Relaxed structures: Ta4Nb2N3

In Ta4Nb2N3, every Ta atom was replaced by V, Zr or Mo. Each began in the structure of Ta4Nb2N3, and the atoms and the lattice relaxed within its symmetry.

Zr4Nb2N3 (C2/m), held on the lattice of Ta4Nb2N3, relaxed in PBE (VASP):
{"group": "C2/m", "cell": {"a": 5.298, "b": 9.227, "c": 4.973, "beta": 90.02}, "sites": [["N", "2a", 0, 0, 0], ["N", "4h", 0, 0.3402, 0.5], ["Nb", "4i", 0.1595, 0.5, 0.2423], ["Zr", "8j", 0.1627, 0.1662, 0.2532]]}
